Relaxed structures: AgAlGeO4

The Al and Ge atoms of AgAlGeO4 were arranged in different patterns on the sites that they share. All patterns used one cell of 21 atoms with 6 of these sites, and the atoms and the lattice relaxed.

AgAlGeO4 (I-4), I-4 order with 100% unlike pairs, relaxed in HSE06 (VASP):
{"group": "I-4", "cell": {"a": 5.076, "c": 7.882}, "sites": [["Ag", "2a", 0, 0, 0], ["Al", "2b", 0, 0, 0.5], ["Ge", "2d", 0, 0.5, 0.75], ["O", "8g", 0.1367, 0.2548, 0.6229]]}

AgAlGeO4 (I-4), I-4 order with 100% unlike pairs, relaxed in PBEsol (VASP):
{"group": "I-4", "cell": {"a": 5.018, "c": 7.882}, "sites": [["Ag", "2a", 0, 0, 0], ["Al", "2b", 0, 0, 0.5], ["Ge", "2d", 0, 0.5, 0.75], ["O", "8g", 0.1486, 0.2537, 0.6232]]}

AgAlGeO4 (I-4), I-4 order with 100% unlike pairs, relaxed in r2SCAN (VASP):
{"group": "I-4", "cell": {"a": 5.058, "c": 7.842}, "sites": [["Ag", "2a", 0, 0, 0], ["Al", "2b", 0, 0, 0.5], ["Ge", "2d", 0, 0.5, 0.75], ["O", "8g", 0.1417, 0.2532, 0.6232]]}

AgAlGeO4 (C2), relaxed in PBEsol (VASP):
{"group": "C2", "cell": {"a": 7.083, "b": 23.555, "c": 5.019, "beta": 134.74}, "sites": [["Ag", "2a", 0, 0.341, 0], ["Ag", "2a", 0, 0.6734, 0], ["Ag", "2a", 0, 0.9852, 0], ["Al", "2a", 0, 0.167, 0], ["Al", "2a", 0, 0.8338, 0], ["Al", "2b", 0, 0.4142, 0.5], ["Ge", "2a", 0, 0.4996, 0], ["Ge", "2b", 0, 0.0847, 0.5], ["Ge", "2b", 0, 0.7511, 0.5], ["O", "4c", 0.1449, 0.4607, 0.4004], ["O", "4c", 0.149, 0.1245, 0.3985], ["O", "4c", 0.1524, 0.7911, 0.4016], ["O", "4c", 0.2427, 0.7069, 0.8899], ["O", "4c", 0.2466, 0.0415, 0.8993], ["O", "4c", 0.2489, 0.8754, 0.1]]}

AgAlGeO4 (C2), relaxed in r2SCAN (VASP):
{"group": "C2", "cell": {"a": 7.14, "b": 23.398, "c": 5.061, "beta": 134.71}, "sites": [["Ag", "2a", 0, 0.3393, 0], ["Ag", "2a", 0, 0.6732, 0], ["Ag", "2a", 0, 0.9862, 0], ["Al", "2a", 0, 0.1671, 0], ["Al", "2a", 0, 0.8342, 0], ["Al", "2b", 0, 0.4142, 0.5], ["Ge", "2a", 0, 0.4992, 0], ["Ge", "2b", 0, 0.0847, 0.5], ["Ge", "2b", 0, 0.7511, 0.5], ["O", "4c", 0.1388, 0.4605, 0.3943], ["O", "4c", 0.1423, 0.1246, 0.3916], ["O", "4c", 0.145, 0.7912, 0.3934], ["O", "4c", 0.2433, 0.707, 0.8838], ["O", "4c", 0.2471, 0.0415, 0.8926], ["O", "4c", 0.2489, 0.8757, 0.1068]]}

AgAlGeO4 (I-4), I-4 order with 33% unlike pairs, relaxed in HSE06 (VASP):
{"group": "I-4", "cell": {"a": 5.108, "c": 23.396}, "sites": [["Ag", "2a", 0, 0, 0], ["Ag", "4e", 0, 0, 0.3138], ["Al", "2d", 0, 0.5, 0.75], ["Al", "4e", 0, 0, 0.1676], ["Ge", "2b", 0, 0, 0.5], ["Ge", "4f", 0, 0.5, 0.0864], ["O", "8g", 0.134, 0.7418, 0.4608], ["O", "8g", 0.1371, 0.7445, 0.7937], ["O", "8g", 0.1373, 0.7579, 0.1213]]}

AgAlGeO4 (I-4), I-4 order with 33% unlike pairs, relaxed in PBEsol (VASP):
{"group": "I-4", "cell": {"a": 5.046, "c": 23.384}, "sites": [["Ag", "2a", 0, 0, 0], ["Ag", "4e", 0, 0, 0.3144], ["Al", "2d", 0, 0.5, 0.75], ["Al", "4e", 0, 0, 0.1673], ["Ge", "2b", 0, 0, 0.5], ["Ge", "4f", 0, 0.5, 0.0868], ["O", "8g", 0.1481, 0.7435, 0.7941], ["O", "8g", 0.1483, 0.7427, 0.4603], ["O", "8g", 0.1514, 0.7593, 0.1213]]}

AgAlGeO4 (I-4), I-4 order with 33% unlike pairs, relaxed in r2SCAN (VASP):
{"group": "I-4", "cell": {"a": 5.087, "c": 23.234}, "sites": [["Ag", "2a", 0, 0, 0], ["Ag", "4e", 0, 0, 0.3154], ["Al", "2d", 0, 0.5, 0.75], ["Al", "4e", 0, 0, 0.1676], ["Ge", "2b", 0, 0, 0.5], ["Ge", "4f", 0, 0.5, 0.0868], ["O", "8g", 0.1413, 0.7445, 0.7937], ["O", "8g", 0.1414, 0.7428, 0.4603], ["O", "8g", 0.1446, 0.7595, 0.1213]]}
